Relaxed structures: Mg2LaNi9

One point defect at a time was put into Mg2LaNi9: Mg vacancy; Ni vacancy (site 1 of 3); Ni vacancy (site 2 of 3). The perfect cell has 36 atoms. Its lattice was held, and the atoms relaxed.

Mg2LaNi9 (R-3m), spin-polarized, relaxed in r2SCAN:
{"group": "R-3m", "cell": {"a": 4.867, "c": 23.52}, "sites": [["La", "3a", 0, 0, 0], ["Mg", "6c", 0, 0, 0.1452], ["Ni", "3b", 0, 0, 0.5], ["Ni", "6c", 0, 0, 0.3337], ["Ni", "18h", 0.0029, 0.5015, 0.9146]]}

A neutral Mg vacancy in Mg2LaNi9 (R-3m), 36-atom cell, spin-polarized, relaxed in r2SCAN:
35
Lattice="-2.4333 1.4049 7.8402 7.3 -4.2147 0 7.3 4.2147 0" pbc="T T T"
Ni 2.441 -1.409 0.001
Ni 7.298 -1.4 0.004
Ni 12.161 -1.405 0.004
La 0.001 -0.001 0.152
Ni 3.675 -2.122 2.014
Ni 6.064 -2.072 1.999
Ni 8.537 -2.068 1.995
Ni 2.478 -0.002 1.994
Ni 7.299 0.026 2.015
Ni 12.126 0 1.999
Ni 3.626 2.095 2.015
Ni 6.059 2.07 1.995
Ni 8.541 2.07 1.994
Mg 4.867 0 3.429
Mg 9.733 0 3.429
Ni 2.483 -1.433 3.92
Ni 7.297 -1.353 3.921
Ni 4.82 2.787 3.921
Mg 4.996 -2.884 4.399
Mg 2.29 1.322 4.369
Mg 7.3 1.571 4.369
Ni 1.212 -0.7 5.843
Ni 3.667 -0.706 5.834
Ni 6.07 -0.702 5.835
Ni 8.526 -0.695 5.827
Ni 4.864 1.393 5.827
Ni 9.745 1.392 5.834
Ni 3.643 3.524 5.835
Ni -0.007 1.396 5.852
Ni 6.087 3.522 5.852
Ni 2.444 -1.411 7.831
Ni 7.293 -1.407 7.831
La 2.435 1.406 7.834
La 7.3 1.403 7.834
Ni 4.865 2.817 7.831

A neutral Mg vacancy in Mg2LaNi9 (R-3m), 36-atom cell, spin-polarized, relaxed in PBEsol:
35
Lattice="-2.4162 1.395 7.815 7.2485 -4.1849 0 7.2485 4.1849 0" pbc="T T T"
Ni 4.841 -2.795 0.001
Ni 9.66 -2.791 0.001
Ni 7.247 1.399 0.001
La 0.002 -0.001 0.13
Ni 3.645 -2.104 2.008
Ni 6.029 -2.071 2
Ni 8.468 -2.066 1.997
Ni 2.445 -0.002 1.996
Ni 7.246 0.021 2.009
Ni 12.057 -0.001 2
Ni 3.605 2.085 2.009
Ni 6.023 2.069 1.997
Ni 8.473 2.069 1.996
Mg 4.832 0 3.406
Mg 9.665 0 3.406
Ni 2.453 -1.416 3.907
Ni 7.246 -1.356 3.909
Ni 4.797 2.773 3.909
Mg 4.962 -2.865 4.388
Mg 2.276 1.314 4.363
Mg 7.248 1.557 4.363
Ni 1.206 -0.696 5.821
Ni 3.64 -0.704 5.81
Ni 6.032 -0.691 5.813
Ni 8.461 -0.687 5.804
Ni -0.004 1.39 5.829
Ni 4.825 1.385 5.804
Ni 9.678 1.385 5.81
Ni 3.615 3.492 5.813
Ni 6.043 3.494 5.829
Ni 0.006 -0.003 7.811
Ni 4.83 0.004 7.81
Ni 9.661 0 7.81
La 2.416 1.395 7.812
La 7.248 1.395 7.812

A neutral Ni vacancy (site 1 of 3) in Mg2LaNi9 (R-3m), 36-atom cell, spin-polarized, relaxed in r2SCAN:
{"group": "C2/m", "cell": {"a": 8.429, "b": 14.6, "c": 8.328, "beta": 109.72}, "sites": [["La", "2a", 0, 0, 0], ["La", "4g", 0, 0.3307, 0], ["Mg", "4i", 0.1427, 0, 0.4336], ["Mg", "8j", 0.146, 0.3323, 0.4351], ["Ni", "4h", 0, 0.1664, 0.5], ["Ni", "4i", 0.0856, 0.5, 0.2601], ["Ni", "4i", 0.1601, 0.5, 0.9997], ["Ni", "8j", 0.0871, 0.1656, 0.2559], ["Ni", "8j", 0.163, 0.4175, 0.7428], ["Ni", "8j", 0.1643, 0.2514, 0.7439], ["Ni", "8j", 0.1669, 0.0826, 0.742], ["Ni", "8j", 0.1699, 0.1634, 0.9999]]}

A neutral Ni vacancy (site 1 of 3) in Mg2LaNi9 (R-3m), 36-atom cell, spin-polarized, relaxed in PBEsol:
{"group": "C2/m", "cell": {"a": 8.37, "b": 14.497, "c": 8.298, "beta": 109.65}, "sites": [["La", "2a", 0, 0, 0], ["La", "4g", 0, 0.3308, 0], ["Mg", "4i", 0.1434, 0, 0.433], ["Mg", "8j", 0.1451, 0.3328, 0.4339], ["Ni", "4h", 0, 0.1665, 0.5], ["Ni", "4i", 0.0858, 0.5, 0.2605], ["Ni", "4i", 0.1605, 0.5, 0.9995], ["Ni", "8j", 0.0869, 0.1657, 0.256], ["Ni", "8j", 0.1627, 0.4175, 0.7415], ["Ni", "8j", 0.1642, 0.2512, 0.7438], ["Ni", "8j", 0.1667, 0.0827, 0.7425], ["Ni", "8j", 0.1699, 0.1635, 0.0003]]}

A neutral Ni vacancy (site 2 of 3) in Mg2LaNi9 (R-3m), 36-atom cell, spin-polarized, relaxed in r2SCAN:
35
Lattice="-2.4333 1.4049 7.8402 7.3 -4.2147 0 7.3 4.2147 0" pbc="T T T"
Ni 7.3 -1.402 0.006
La 9.947 -0.123 0.006
La 4.866 0.242 0
Ni 9.731 2.808 0.006
La 7.09 4.094 0
Ni 3.662 -2.089 2.003
Ni 6.069 -2.088 2.003
Ni 8.507 -2.127 2.003
Ni 2.409 0.003 2.003
Ni 7.321 0.003 2.003
Ni 12.167 0.035 2.043
Ni 3.62 2.09 2.043
Ni 6.112 2.091 2.041
Ni 8.525 2.088 2.003
Mg 0.006 0.003 3.41
Mg 4.867 -0.006 3.41
Mg 9.727 0.004 3.404
Ni 2.433 -1.39 3.928
Ni 7.287 -1.412 3.928
Ni 4.88 2.802 3.908
Mg 4.871 -2.805 4.428
Mg 2.432 1.399 4.428
Mg 7.297 1.407 4.43
Ni 1.208 -0.678 5.839
Ni 3.659 -0.677 5.838
Ni 6.058 -0.707 5.839
Ni 8.527 -0.699 5.804
Ni -0.018 1.384 5.838
Ni 4.884 1.388 5.834
Ni 9.736 1.394 5.804
Ni 3.644 3.516 5.796
Ni 6.107 3.506 5.834
Ni 7.147 -1.494 7.832
Ni 2.434 -1.228 7.832
Ni 5.022 2.72 7.829

A neutral Ni vacancy (site 2 of 3) in Mg2LaNi9 (R-3m), 36-atom cell, spin-polarized, relaxed in PBEsol:
35
Lattice="-2.4162 1.395 7.815 7.2485 -4.1849 0 7.2485 4.1849 0" pbc="T T T"
Ni 4.839 -2.615 0
Ni 7.247 -1.393 0.002
La 9.857 -0.111 0.006
La 4.832 0.226 0
Ni 2.268 1.302 0
Ni 9.662 2.79 0.002
La 7.053 4.072 0
Ni 3.634 -2.076 2
Ni 6.029 -2.076 2.004
Ni 8.447 -2.109 2
Ni 2.396 0.002 2.004
Ni 7.27 0.002 2
Ni 12.08 0.025 2.014
Ni 3.602 2.081 2.014
Ni 6.064 2.079 2.015
Ni 8.466 2.073 2
Mg 0.002 0.001 3.386
Mg 4.833 -0.003 3.386
Mg 9.662 0.001 3.391
Ni 2.415 -1.387 3.914
Ni 7.241 -1.398 3.914
Ni 4.843 2.784 3.892
Mg 4.835 -2.786 4.421
Mg 2.415 1.391 4.421
Mg 7.248 1.395 4.423
Ni 1.202 -0.678 5.82
Ni 3.629 -0.674 5.817
Ni 6.021 -0.702 5.82
Ni 8.463 -0.695 5.806
Ni -0.018 1.379 5.817
Ni 4.85 1.382 5.81
Ni 9.666 1.388 5.806
Ni 3.622 3.489 5.792
Ni 6.061 3.479 5.81
Ni 4.973 2.709 7.809
